Relaxed structures from a DFT study of K on Ge's site in Ge (Fd-3m)

They can include metastable forms and reference structures, such as a clean host or a free molecule. Learned potentials proposed many of the starting structures, and made any amorphous part.

A periodic cell (Ge53K, charge -3), relaxed in r2SCAN with forces of up to 0.17 eV/Å left:
54
Lattice="8.5147 -8.5147 0 8.5147 0 8.5147 0 -8.5147 8.5147" pbc="T T T"
Ge 2.031 -0.698 1.814
Ge 4.984 -3.556 2.1
Ge 6.906 -5.458 3.106
Ge 9.341 -10.657 3.446
Ge 6.416 -7.85 3.574
Ge 3.561 -4.985 3.554
Ge 7.887 -9.294 4.888
Ge 10.685 -6.427 4.919
Ge 2.117 -3.582 4.938
Ge 4.97 -6.428 4.987
Ge 4.973 -0.661 4.965
Ge 7.833 -3.384 5.157
Ge 6.458 -10.697 6.321
Ge 9.312 -13.592 6.353
Ge 12.094 -10.686 6.363
Ge 3.577 -7.856 6.359
Ge 9.243 -7.834 6.363
Ge 6.369 -4.956 6.433
Ge 7.864 -12.142 7.732
Ge 5.002 -9.305 7.734
Ge 13.566 -6.427 7.743
Ge 10.674 -9.256 7.785
Ge 1.963 -6.743 7.774
Ge 7.816 -6.413 7.792
Ge 10.712 -3.579 7.75
Ge 4.956 -3.553 7.878
Ge 8.233 -0.381 8.016
Ge 15.057 -10.554 9.05
Ge 11.968 -13.641 9.064
Ge 6.41 -13.487 9.199
Ge 3.578 -10.68 9.218
Ge 9.237 -10.696 9.205
Ge 6.38 -7.858 9.197
Ge 12.12 -7.817 9.2
Ge 9.256 -4.974 9.194
K 8.874 -15.42 10.157
Ge 10.658 -12.153 10.601
Ge 7.812 -9.266 10.626
Ge 13.589 -9.251 10.569
Ge 4.91 -6.437 10.578
Ge 10.671 -6.406 10.612
Ge 7.817 -3.524 10.572
Ge 14.925 -13.531 11.945
Ge 12 -16.442 11.96
Ge 12.117 -10.681 11.968
Ge 9.249 -7.836 12.047
Ge 6.375 -10.637 12.107
Ge 9.244 -13.326 12.28
Ge 13.53 -12.113 13.395
Ge 10.707 -9.287 13.416
Ge 7.792 -6.408 13.436
Ge 15.025 -16.417 14.94
Ge 12.121 -13.537 14.854
Ge 9.294 -10.521 15.031

A periodic cell (Ge53K, charge -1), relaxed in r2SCAN:
54
Lattice="8.5147 -8.5147 0 8.5147 0 8.5147 0 -8.5147 8.5147" pbc="T T T"
Ge 2.429 -1.008 1.985
K 8.996 -7.532 2.089
Ge 5.185 -3.766 2.319
Ge 7.008 -5.586 2.674
Ge 9.289 -10.672 3.45
Ge 6.198 -7.764 3.607
Ge 3.496 -5.018 3.617
Ge 7.837 -9.198 4.829
Ge 10.62 -6.417 4.832
Ge 2.098 -3.555 4.979
Ge 4.983 -0.681 4.981
Ge 4.821 -6.441 5.129
Ge 7.851 -3.399 5.145
Ge 6.423 -10.641 6.237
Ge 9.223 -7.801 6.322
Ge 9.287 -13.591 6.371
Ge 12.083 -10.663 6.369
Ge 6.351 -4.942 6.395
Ge 3.425 -7.869 6.505
Ge 7.878 -12.038 7.643
Ge 13.467 -6.451 7.638
Ge 5.017 -9.29 7.737
Ge 10.647 -9.222 7.743
Ge 10.706 -3.605 7.736
Ge 7.804 -6.39 7.75
Ge 4.956 -3.547 7.854
Ge 1.802 -6.713 7.957
Ge 8.128 -0.374 7.972
Ge 6.455 -13.54 8.917
Ge 11.943 -13.607 9.043
Ge 15.02 -10.524 9.038
Ge 3.805 -10.907 9.164
Ge 9.223 -10.648 9.176
Ge 6.393 -7.831 9.177
Ge 12.073 -7.793 9.174
Ge 9.244 -4.976 9.177
Ge 10.653 -12.102 10.539
Ge 13.523 -9.227 10.536
Ge 4.933 -6.389 10.53
Ge 7.805 -3.51 10.527
Ge 7.815 -9.232 10.612
Ge 10.647 -6.396 10.61
Ge 14.92 -13.497 11.924
Ge 12.097 -16.389 11.969
Ge 12.074 -10.648 11.956
Ge 9.24 -7.822 12.05
Ge 9.186 -13.281 12.139
Ge 6.437 -10.596 12.133
Ge 13.506 -12.082 13.342
Ge 10.679 -9.267 13.435
Ge 7.793 -6.371 13.408
Ge 12.066 -13.514 14.749
Ge 15.013 -16.378 14.885
Ge 9.285 -10.516 15.035

A periodic cell (Ge53K, charge -2, net moment 1 μB), relaxed in r2SCAN:
54
Lattice="8.5147 -8.5147 0 8.5147 0 8.5147 0 -8.5147 8.5147" pbc="T T T"
Ge 2.324 -0.891 1.887
K 8.913 -7.402 2.02
Ge 5.142 -3.708 2.21
Ge 6.968 -5.522 2.922
Ge 9.318 -10.643 3.44
Ge 3.53 -4.988 3.587
Ge 6.245 -7.796 3.654
Ge 7.856 -9.231 4.865
Ge 10.674 -6.422 4.875
Ge 2.11 -3.551 4.958
Ge 4.99 -0.676 4.964
Ge 4.838 -6.428 5.111
Ge 7.855 -3.394 5.137
Ge 6.444 -10.665 6.283
Ge 9.241 -7.807 6.342
Ge 9.304 -13.574 6.368
Ge 12.092 -10.659 6.366
Ge 6.359 -4.935 6.405
Ge 3.448 -7.848 6.493
Ge 7.872 -12.088 7.693
Ge 5.011 -9.286 7.732
Ge 13.53 -6.436 7.689
Ge 10.718 -3.583 7.734
Ge 10.662 -9.23 7.767
Ge 7.814 -6.387 7.762
Ge 1.822 -6.71 7.94
Ge 4.961 -3.536 7.868
Ge 8.152 -0.366 7.971
Ge 6.497 -13.573 9.068
Ge 11.953 -13.604 9.057
Ge 15.035 -10.517 9.051
Ge 3.76 -10.847 9.177
Ge 9.229 -10.661 9.191
Ge 6.391 -7.828 9.18
Ge 12.096 -7.788 9.185
Ge 9.255 -4.961 9.178
Ge 4.934 -6.388 10.547
Ge 7.819 -3.498 10.542
Ge 10.658 -12.112 10.57
Ge 7.817 -9.232 10.616
Ge 13.545 -9.22 10.562
Ge 10.658 -6.387 10.612
Ge 14.93 -13.492 11.932
Ge 12.081 -16.403 11.959
Ge 12.088 -10.647 11.972
Ge 6.42 -10.617 12.11
Ge 9.247 -7.817 12.05
Ge 9.237 -13.31 12.201
Ge 13.52 -12.082 13.366
Ge 10.687 -9.26 13.442
Ge 7.802 -6.366 13.418
Ge 12.108 -13.519 14.8
Ge 15.016 -16.38 14.888
Ge 9.281 -10.516 15.034

A periodic cell (Ge53K, charge -2, net moment 1 μB), relaxed in r2SCAN with forces of up to 0.13 eV/Å left:
54
Lattice="8.5147 -8.5147 0 8.5147 0 8.5147 0 -8.5147 8.5147" pbc="T T T"
Ge 2.264 -0.891 1.875
K 8.953 -7.296 1.981
Ge 5.102 -3.687 2.176
Ge 6.931 -5.513 2.916
Ge 9.269 -10.648 3.413
Ge 3.5 -4.986 3.55
Ge 6.24 -7.808 3.602
Ge 7.827 -9.231 4.84
Ge 10.635 -6.403 4.863
Ge 2.079 -3.546 4.918
Ge 4.954 -0.667 4.954
Ge 4.83 -6.425 5.054
Ge 7.816 -3.366 5.136
Ge 9.265 -13.558 6.323
Ge 6.406 -10.658 6.258
Ge 12.052 -10.662 6.339
Ge 9.206 -7.803 6.318
Ge 3.432 -7.836 6.433
Ge 6.322 -4.933 6.379
Ge 7.837 -12.08 7.662
Ge 4.97 -9.274 7.7
Ge 10.63 -9.225 7.741
Ge 7.775 -6.385 7.739
Ge 13.5 -6.418 7.676
Ge 10.68 -3.568 7.715
Ge 4.918 -3.54 7.84
Ge 1.805 -6.693 7.861
Ge 8.135 -0.333 7.98
Ge 11.912 -13.604 9.034
Ge 15.001 -10.518 9.012
Ge 6.469 -13.554 9.057
Ge 3.714 -10.822 9.155
Ge 9.195 -10.658 9.162
Ge 6.349 -7.827 9.156
Ge 12.067 -7.787 9.159
Ge 9.22 -4.959 9.152
Ge 10.619 -12.108 10.548
Ge 13.518 -9.226 10.527
Ge 4.886 -6.394 10.528
Ge 7.772 -3.502 10.511
Ge 7.778 -9.231 10.587
Ge 10.624 -6.387 10.582
Ge 12.033 -16.402 11.949
Ge 14.886 -13.493 11.904
Ge 12.054 -10.641 11.942
Ge 9.207 -7.813 12.018
Ge 6.381 -10.606 12.092
Ge 9.197 -13.278 12.205
Ge 13.483 -12.075 13.339
Ge 10.649 -9.255 13.408
Ge 7.761 -6.365 13.389
Ge 12.074 -13.504 14.786
Ge 14.986 -16.369 14.882
Ge 9.248 -10.487 15.026

A periodic cell (Ge53K, charge -3), relaxed in r2SCAN with forces of up to 0.17 eV/Å left:
54
Lattice="8.5147 -8.5147 0 8.5147 0 8.5147 0 -8.5147 8.5147" pbc="T T T"
Ge 1.878 -0.429 1.79
Ge 4.819 -3.383 2.14
Ge 6.859 -5.42 3.075
Ge 9.386 -10.598 3.454
Ge 6.469 -7.845 3.528
Ge 3.555 -4.968 3.594
Ge 7.905 -9.281 4.901
Ge 10.71 -6.444 4.924
Ge 5.018 -6.427 4.959
Ge 2.105 -3.573 4.989
Ge 5.008 -0.656 5.01
Ge 7.871 -3.502 5.054
Ge 6.492 -10.699 6.342
Ge 3.665 -7.874 6.342
Ge 12.124 -10.693 6.391
Ge 9.271 -7.838 6.381
Ge 6.414 -4.983 6.432
Ge 9.374 -13.635 6.454
Ge 7.872 -12.148 7.777
Ge 5.04 -9.309 7.758
Ge 10.696 -9.265 7.807
Ge 7.851 -6.423 7.82
Ge 13.565 -6.415 7.787
Ge 10.73 -3.58 7.779
Ge 2.141 -6.799 7.859
Ge 5 -3.58 7.87
Ge 8.215 -0.593 7.975
Ge 12.06 -13.637 9.121
Ge 15.056 -10.63 9.111
Ge 6.219 -13.3 9.226
Ge 9.263 -10.701 9.236
Ge 3.435 -10.502 9.226
Ge 6.41 -7.857 9.227
Ge 12.129 -7.829 9.233
Ge 9.282 -4.979 9.226
K 8.462 -15.234 9.622
Ge 10.702 -12.166 10.608
Ge 13.601 -9.272 10.59
Ge 4.97 -6.44 10.645
Ge 10.689 -6.41 10.649
Ge 7.867 -3.536 10.637
Ge 7.832 -9.273 10.655
Ge 12.026 -16.448 11.991
Ge 14.984 -13.547 12.017
Ge 12.144 -10.701 11.998
Ge 9.263 -13.463 12.146
Ge 6.391 -10.638 12.134
Ge 9.278 -7.855 12.086
Ge 13.562 -12.125 13.433
Ge 10.738 -9.306 13.447
Ge 7.855 -6.426 13.512
Ge 12.126 -13.543 14.872
Ge 15.057 -16.423 15.003
Ge 9.297 -10.644 14.954

A periodic cell (Ge127K, charge -1), relaxed in r2SCAN:
128
Lattice="11.353 -11.353 0 11.353 0 11.353 0 -11.353 11.353" pbc="T T T"
K 11.832 -10.399 2.019
Ge 4.995 -3.576 2.149
Ge 7.895 -6.477 2.172
Ge 2.487 -1.071 2.278
Ge 9.843 -8.424 2.791
Ge 12.07 -13.536 3.554
Ge 9.08 -10.623 3.64
Ge 6.366 -7.816 3.582
Ge 3.528 -4.959 3.556
Ge 10.654 -12.045 4.944
Ge 13.465 -9.237 4.94
Ge 4.953 -6.373 4.97
Ge 2.121 -3.572 5.013
Ge 7.793 -3.536 4.969
Ge 4.99 -0.704 5.015
Ge 7.691 -9.239 5.09
Ge 10.655 -6.27 5.095
Ge 12.056 -16.342 6.421
Ge 9.229 -13.472 6.365
Ge 14.895 -13.479 6.403
Ge 12.057 -10.636 6.395
Ge 3.544 -7.801 6.394
Ge 9.204 -7.788 6.408
Ge 6.375 -4.957 6.399
Ge 6.311 -10.659 6.487
Ge 10.639 -14.888 7.794
Ge 7.813 -12.07 7.809
Ge 13.476 -12.057 7.815
Ge 10.632 -9.215 7.811
Ge 16.307 -9.22 7.795
Ge 2.12 -6.415 7.826
Ge 7.792 -6.375 7.829
Ge 13.488 -6.397 7.807
Ge 4.962 -3.544 7.826
Ge 7.832 -0.708 7.821
Ge 4.906 -9.225 7.865
Ge 10.644 -3.483 7.868
Ge 9.226 -16.311 9.212
Ge 14.895 -16.332 9.235
Ge 6.405 -13.501 9.218
Ge 12.055 -13.48 9.235
Ge 17.75 -13.478 9.235
Ge 9.221 -10.642 9.236
Ge 14.898 -10.636 9.235
Ge 6.354 -7.788 9.243
Ge 12.06 -7.804 9.236
Ge 9.207 -4.938 9.242
Ge 12.129 -19.233 9.262
Ge 3.461 -10.594 9.282
Ge 10.694 -17.727 10.571
Ge 13.477 -14.905 10.645
Ge 16.324 -12.056 10.645
Ge 4.99 -12.029 10.58
Ge 19.147 -9.278 10.567
Ge 7.793 -9.214 10.637
Ge 10.634 -6.375 10.637
Ge 13.448 -3.572 10.58
Ge 7.799 -14.924 10.655
Ge 10.639 -12.06 10.654
Ge 13.478 -9.22 10.655
Ge 4.938 -6.392 10.684
Ge 16.34 -6.38 10.653
Ge 7.811 -3.522 10.682
Ge 1.891 -9.467 10.805
Ge 10.881 -0.466 10.811
Ge 9.255 -19.192 11.887
Ge 3.653 -13.587 11.919
Ge 14.807 -19.237 11.961
Ge 20.655 -13.389 11.96
Ge 6.422 -16.36 12.112
Ge 12.054 -16.323 12.069
Ge 17.73 -16.311 12.061
Ge 9.216 -13.49 12.069
Ge 14.9 -13.479 12.065
Ge 6.381 -10.642 12.063
Ge 12.06 -10.641 12.08
Ge 17.743 -10.634 12.069
Ge 9.216 -7.798 12.062
Ge 14.907 -7.797 12.069
Ge 12.058 -4.96 12.064
Ge 13.495 -17.754 13.449
Ge 19.175 -12.075 13.448
Ge 4.944 -9.197 13.434
Ge 10.614 -3.523 13.436
Ge 10.642 -14.898 13.487
Ge 16.317 -14.897 13.489
Ge 7.802 -12.059 13.478
Ge 13.483 -12.065 13.489
Ge 10.634 -9.216 13.484
Ge 16.315 -9.223 13.486
Ge 7.796 -6.378 13.478
Ge 13.474 -6.383 13.476
Ge 14.957 -22.009 14.905
Ge 17.727 -19.165 14.889
Ge 9.234 -16.304 14.934
Ge 14.888 -16.323 14.899
Ge 20.582 -16.31 14.889
Ge 6.377 -13.464 14.911
Ge 12.059 -13.481 14.913
Ge 17.742 -13.465 14.898
Ge 9.219 -10.643 14.909
Ge 14.899 -10.642 14.913
Ge 12.061 -7.801 14.909
Ge 12.041 -19.01 14.998
Ge 16.318 -17.739 16.306
Ge 13.479 -14.902 16.328
Ge 19.157 -14.898 16.304
Ge 10.644 -12.057 16.327
Ge 16.319 -12.061 16.33
Ge 7.796 -9.221 16.318
Ge 13.477 -9.225 16.327
Ge 10.638 -6.377 16.317
Ge 14.89 -19.166 17.716
Ge 20.581 -19.162 17.737
Ge 17.741 -16.322 17.733
Ge 9.221 -13.481 17.744
Ge 14.894 -13.478 17.742
Ge 17.76 -21.99 17.775
Ge 12.078 -16.243 17.843
Ge 12.059 -10.64 17.759
Ge 19.16 -17.741 19.148
Ge 16.322 -14.904 19.147
Ge 13.484 -12.066 19.172
Ge 10.635 -9.218 19.174
Ge 20.648 -22.067 20.611
Ge 17.729 -19.16 20.565
Ge 14.917 -16.341 20.569
Ge 12.012 -13.39 20.643

A periodic cell (Ge127K, charge -3), relaxed in r2SCAN:
128
Lattice="11.353 -11.353 0 11.353 0 11.353 0 -11.353 11.353" pbc="T T T"
Ge 2.057 -0.688 1.885
Ge 7.775 -6.342 2.089
Ge 4.98 -3.542 2.13
Ge 9.721 -8.284 3.077
Ge 12.172 -13.459 3.491
Ge 9.206 -10.661 3.606
Ge 6.395 -7.789 3.562
Ge 3.558 -4.961 3.56
Ge 10.699 -12.093 4.926
Ge 13.508 -9.245 4.934
Ge 7.766 -9.247 5.018
Ge 4.967 -6.384 4.971
Ge 2.128 -3.548 4.964
Ge 7.81 -3.518 4.984
Ge 4.957 -0.678 4.961
Ge 10.651 -6.247 5.106
Ge 12.08 -16.315 6.387
Ge 9.254 -13.47 6.365
Ge 14.915 -13.484 6.385
Ge 6.359 -10.638 6.431
Ge 12.065 -10.634 6.378
Ge 3.552 -7.798 6.4
Ge 9.205 -7.781 6.416
Ge 6.386 -4.955 6.402
Ge 10.649 -14.898 7.796
Ge 7.818 -12.067 7.787
Ge 13.49 -12.056 7.794
Ge 4.961 -9.224 7.823
Ge 10.643 -9.213 7.804
Ge 16.328 -9.212 7.802
Ge 2.116 -6.389 7.807
Ge 7.799 -6.366 7.841
Ge 13.495 -6.383 7.797
Ge 4.972 -3.535 7.827
Ge 7.828 -0.67 7.826
Ge 10.673 -3.455 7.894
Ge 12.15 -19.219 9.237
Ge 9.251 -16.333 9.221
Ge 14.905 -16.331 9.232
Ge 6.411 -13.49 9.209
Ge 12.074 -13.479 9.227
Ge 17.768 -13.475 9.238
Ge 3.568 -10.647 9.209
Ge 9.222 -10.637 9.224
Ge 14.913 -10.642 9.228
Ge 12.066 -7.795 9.226
Ge 9.226 -4.931 9.246
Ge 6.364 -7.787 9.252
Ge 10.683 -17.774 10.604
Ge 7.818 -14.91 10.624
Ge 13.482 -14.91 10.649
Ge 4.977 -12.089 10.618
Ge 10.644 -12.059 10.639
Ge 1.999 -9.5 10.647
Ge 7.795 -9.223 10.645
Ge 13.491 -9.216 10.639
Ge 19.204 -9.239 10.605
Ge 10.651 -6.367 10.645
Ge 16.335 -6.379 10.629
Ge 13.512 -3.54 10.624
Ge 16.345 -12.05 10.65
Ge 4.929 -6.402 10.691
Ge 7.84 -3.507 10.691
Ge 10.941 -0.458 10.811
Ge 14.809 -19.27 11.956
Ge 9.208 -19.124 12.04
Ge 17.742 -16.31 12.049
Ge 20.698 -13.386 11.963
Ge 6.363 -16.282 12.055
Ge 12.054 -16.335 12.07
Ge 3.578 -13.505 12.081
Ge 9.221 -13.483 12.064
Ge 14.912 -13.478 12.062
Ge 6.364 -10.647 12.061
Ge 12.066 -10.635 12.069
Ge 17.776 -10.624 12.068
Ge 9.223 -7.795 12.06
Ge 14.915 -7.796 12.063
Ge 12.076 -4.942 12.063
K 11.642 -21.163 12.947
Ge 19.221 -12.067 13.448
Ge 13.485 -17.785 13.458
Ge 10.636 -14.901 13.485
Ge 16.332 -14.897 13.485
Ge 7.795 -12.06 13.475
Ge 13.49 -12.061 13.482
Ge 4.906 -9.239 13.461
Ge 10.642 -9.214 13.485
Ge 16.335 -9.212 13.48
Ge 7.798 -6.377 13.479
Ge 13.491 -6.373 13.475
Ge 10.66 -3.494 13.465
Ge 14.841 -22.096 14.827
Ge 17.717 -19.18 14.868
Ge 9.205 -16.303 14.925
Ge 14.896 -16.337 14.876
Ge 20.601 -16.301 14.87
Ge 6.381 -13.468 14.923
Ge 12.061 -13.48 14.907
Ge 17.769 -13.46 14.878
Ge 9.221 -10.647 14.905
Ge 14.914 -10.636 14.903
Ge 12.074 -7.796 14.906
Ge 12.068 -19.016 15.069
Ge 16.325 -17.744 16.299
Ge 13.491 -14.908 16.307
Ge 19.177 -14.893 16.298
Ge 10.649 -12.056 16.33
Ge 16.343 -12.059 16.309
Ge 7.794 -9.218 16.31
Ge 13.489 -9.224 16.325
Ge 10.646 -6.37 16.311
Ge 17.743 -21.999 17.748
Ge 14.903 -19.169 17.724
Ge 20.589 -19.162 17.728
Ge 17.754 -16.32 17.72
Ge 14.916 -13.485 17.713
Ge 12.078 -16.214 17.848
Ge 9.229 -13.463 17.773
Ge 12.07 -10.639 17.758
Ge 19.169 -17.74 19.143
Ge 16.334 -14.905 19.135
Ge 13.509 -12.082 19.146
Ge 10.641 -9.214 19.171
Ge 20.665 -22.063 20.628
Ge 17.76 -19.164 20.58
Ge 14.914 -16.326 20.566
Ge 12.07 -13.392 20.665

A periodic cell (Ge127K, charge -1), relaxed in r2SCAN:
128
Lattice="11.353 -11.353 0 11.353 0 11.353 0 -11.353 11.353" pbc="T T T"
K 11.833 -10.409 1.948
Ge 7.848 -6.428 2.109
Ge 4.991 -3.574 2.13
Ge 2.542 -1.123 2.413
Ge 9.816 -8.398 2.898
Ge 12.055 -13.539 3.571
Ge 9.103 -10.653 3.625
Ge 6.389 -7.802 3.557
Ge 3.541 -4.961 3.553
Ge 10.639 -12.054 4.969
Ge 13.473 -9.219 4.97
Ge 4.964 -6.385 4.97
Ge 2.129 -3.572 5.01
Ge 7.804 -3.545 4.969
Ge 4.992 -0.709 5.01
Ge 7.716 -9.243 5.061
Ge 10.662 -6.295 5.062
Ge 12.054 -16.34 6.415
Ge 9.224 -13.485 6.377
Ge 14.897 -13.478 6.402
Ge 12.053 -10.634 6.394
Ge 3.547 -7.805 6.395
Ge 9.208 -7.789 6.39
Ge 6.384 -4.965 6.393
Ge 6.313 -10.652 6.466
Ge 10.636 -14.898 7.808
Ge 7.806 -12.066 7.806
Ge 13.474 -12.055 7.814
Ge 10.631 -9.211 7.811
Ge 16.316 -9.217 7.81
Ge 2.126 -6.402 7.818
Ge 7.8 -6.382 7.828
Ge 13.484 -6.387 7.806
Ge 4.967 -3.549 7.822
Ge 7.821 -0.707 7.82
Ge 4.919 -9.227 7.863
Ge 10.645 -3.5 7.864
Ge 12.119 -19.214 9.243
Ge 9.224 -16.32 9.22
Ge 14.893 -16.326 9.233
Ge 6.396 -13.491 9.216
Ge 12.055 -13.479 9.229
Ge 17.745 -13.475 9.233
Ge 9.218 -10.639 9.224
Ge 14.898 -10.638 9.229
Ge 6.364 -7.795 9.242
Ge 12.058 -7.798 9.225
Ge 9.211 -4.945 9.242
Ge 3.465 -10.596 9.275
Ge 10.678 -17.747 10.591
Ge 7.8 -14.912 10.647
Ge 10.636 -12.059 10.649
Ge 4.977 -12.032 10.595
Ge 19.166 -9.258 10.593
Ge 7.798 -9.222 10.645
Ge 13.478 -9.218 10.648
Ge 10.637 -6.38 10.646
Ge 16.331 -6.381 10.647
Ge 13.45 -3.559 10.595
Ge 13.471 -14.905 10.651
Ge 16.323 -12.054 10.651
Ge 4.946 -6.39 10.671
Ge 7.808 -3.529 10.672
Ge 1.936 -9.401 10.76
Ge 10.819 -0.52 10.764
Ge 9.256 -19.189 11.956
Ge 14.82 -19.22 11.988
Ge 3.63 -13.564 11.958
Ge 20.637 -13.404 11.99
Ge 6.403 -16.337 12.076
Ge 12.047 -16.325 12.064
Ge 17.727 -16.31 12.071
Ge 9.216 -13.485 12.062
Ge 14.892 -13.475 12.058
Ge 6.38 -10.645 12.06
Ge 12.059 -10.64 12.067
Ge 17.743 -10.628 12.063
Ge 9.219 -7.803 12.062
Ge 14.904 -7.798 12.062
Ge 12.063 -4.963 12.059
Ge 4.95 -9.201 13.443
Ge 10.619 -3.535 13.442
Ge 13.499 -17.745 13.459
Ge 10.636 -14.898 13.489
Ge 16.31 -14.891 13.49
Ge 7.801 -12.061 13.484
Ge 13.48 -12.062 13.49
Ge 19.163 -12.081 13.458
Ge 10.639 -9.222 13.488
Ge 16.317 -9.217 13.49
Ge 7.799 -6.382 13.481
Ge 13.479 -6.384 13.484
Ge 14.956 -21.989 14.925
Ge 17.73 -19.163 14.891
Ge 9.221 -16.323 14.91
Ge 14.888 -16.317 14.893
Ge 20.581 -16.313 14.891
Ge 6.378 -13.477 14.905
Ge 12.057 -13.482 14.906
Ge 17.736 -13.47 14.893
Ge 9.22 -10.645 14.908
Ge 14.9 -10.639 14.906
Ge 12.062 -7.803 14.906
Ge 12.071 -19.036 14.98
Ge 16.316 -17.736 16.308
Ge 13.479 -14.899 16.331
Ge 19.155 -14.898 16.308
Ge 10.645 -12.061 16.33
Ge 16.318 -12.061 16.331
Ge 7.799 -9.221 16.323
Ge 13.479 -9.227 16.33
Ge 10.64 -6.382 16.323
Ge 14.903 -19.158 17.732
Ge 20.582 -19.164 17.736
Ge 17.738 -16.321 17.731
Ge 9.222 -13.482 17.748
Ge 14.893 -13.474 17.737
Ge 17.76 -21.987 17.77
Ge 12.069 -16.246 17.819
Ge 12.06 -10.642 17.752
Ge 16.319 -14.901 19.148
Ge 19.16 -17.741 19.15
Ge 13.483 -12.066 19.174
Ge 10.64 -9.221 19.171
Ge 20.633 -22.052 20.598
Ge 17.739 -19.157 20.573
Ge 14.91 -16.33 20.569
Ge 12.012 -13.4 20.629

A periodic cell (Ge127K, charge -2, net moment 1 μB), relaxed in r2SCAN:
128
Lattice="11.353 -11.353 0 11.353 0 11.353 0 -11.353 11.353" pbc="T T T"
K 11.699 -10.269 1.874
Ge 7.832 -6.412 2.099
Ge 5.003 -3.585 2.14
Ge 2.375 -0.959 2.19
Ge 9.768 -8.349 3.002
Ge 12.08 -13.519 3.543
Ge 9.108 -10.659 3.645
Ge 6.394 -7.802 3.558
Ge 3.548 -4.965 3.561
Ge 10.649 -12.069 4.964
Ge 13.487 -9.23 4.965
Ge 4.968 -6.392 4.977
Ge 2.122 -3.566 4.997
Ge 7.809 -3.548 4.979
Ge 4.983 -0.703 4.997
Ge 7.714 -9.248 5.073
Ge 10.666 -6.292 5.076
Ge 12.069 -16.341 6.415
Ge 9.237 -13.493 6.383
Ge 14.903 -13.485 6.393
Ge 12.058 -10.64 6.392
Ge 3.555 -7.808 6.404
Ge 9.211 -7.792 6.4
Ge 6.386 -4.968 6.401
Ge 6.314 -10.653 6.474
Ge 10.643 -14.908 7.817
Ge 7.812 -12.073 7.806
Ge 13.481 -12.064 7.812
Ge 10.637 -9.218 7.817
Ge 16.326 -9.226 7.819
Ge 2.126 -6.41 7.829
Ge 7.805 -6.387 7.839
Ge 13.491 -6.395 7.807
Ge 4.966 -3.549 7.828
Ge 7.828 -0.706 7.831
Ge 4.92 -9.238 7.876
Ge 10.657 -3.499 7.88
Ge 9.242 -16.338 9.238
Ge 14.904 -16.334 9.237
Ge 6.407 -13.495 9.22
Ge 12.067 -13.487 9.235
Ge 17.751 -13.486 9.237
Ge 14.905 -10.651 9.235
Ge 9.222 -10.647 9.231
Ge 6.369 -7.798 9.248
Ge 12.066 -7.805 9.233
Ge 9.217 -4.951 9.248
Ge 12.148 -19.23 9.268
Ge 3.476 -10.597 9.289
Ge 10.687 -17.773 10.616
Ge 7.808 -14.92 10.649
Ge 4.982 -12.051 10.606
Ge 19.191 -9.268 10.617
Ge 16.338 -6.39 10.648
Ge 13.47 -3.562 10.607
Ge 13.48 -14.914 10.661
Ge 10.643 -12.068 10.655
Ge 16.332 -12.064 10.662
Ge 7.8 -9.229 10.656
Ge 13.488 -9.225 10.655
Ge 4.958 -6.391 10.687
Ge 10.647 -6.383 10.656
Ge 7.808 -3.542 10.686
Ge 1.953 -9.429 10.811
Ge 10.846 -0.535 10.818
Ge 9.26 -19.193 12.005
Ge 14.841 -19.217 11.98
Ge 3.654 -13.588 11.984
Ge 20.633 -13.426 11.98
Ge 6.399 -16.333 12.075
Ge 12.06 -16.34 12.077
Ge 17.733 -16.316 12.074
Ge 9.224 -13.495 12.069
Ge 14.907 -13.49 12.072
Ge 6.38 -10.651 12.071
Ge 12.066 -10.647 12.073
Ge 17.758 -10.643 12.077
Ge 9.225 -7.808 12.07
Ge 14.912 -7.804 12.069
Ge 12.069 -4.96 12.07
Ge 13.513 -17.76 13.474
Ge 10.644 -14.91 13.496
Ge 16.322 -14.904 13.511
Ge 7.807 -12.07 13.489
Ge 13.489 -12.071 13.496
Ge 19.179 -12.096 13.474
Ge 4.948 -9.204 13.457
Ge 10.645 -9.228 13.497
Ge 16.328 -9.226 13.495
Ge 7.803 -6.387 13.492
Ge 13.486 -6.387 13.489
Ge 10.621 -3.532 13.457
Ge 14.935 -22.015 14.895
Ge 17.739 -19.175 14.896
Ge 9.22 -16.328 14.914
Ge 14.892 -16.326 14.906
Ge 20.593 -16.322 14.896
Ge 6.383 -13.482 14.914
Ge 12.062 -13.488 14.911
Ge 17.745 -13.474 14.906
Ge 9.225 -10.652 14.914
Ge 14.907 -10.644 14.912
Ge 12.07 -7.807 14.914
Ge 12.076 -19.039 15.001
Ge 16.326 -17.747 16.317
Ge 13.485 -14.902 16.343
Ge 19.165 -14.91 16.317
Ge 10.651 -12.067 16.341
Ge 16.321 -12.069 16.343
Ge 7.808 -9.225 16.336
Ge 13.484 -9.233 16.341
Ge 10.644 -6.39 16.336
Ge 14.912 -19.173 17.737
Ge 17.747 -16.33 17.741
Ge 17.759 -22.003 17.768
Ge 20.596 -19.178 17.759
Ge 12.071 -16.247 17.83
Ge 9.227 -13.489 17.76
Ge 14.897 -13.479 17.751
Ge 12.066 -10.648 17.767
Ge 19.169 -17.749 19.166
Ge 16.327 -14.91 19.158
Ge 13.489 -12.071 19.194
Ge 10.651 -9.234 19.204
Ge 20.65 -22.083 20.624
Ge 17.758 -19.176 20.59
Ge 14.912 -16.341 20.573
Ge 12.016 -13.409 20.644
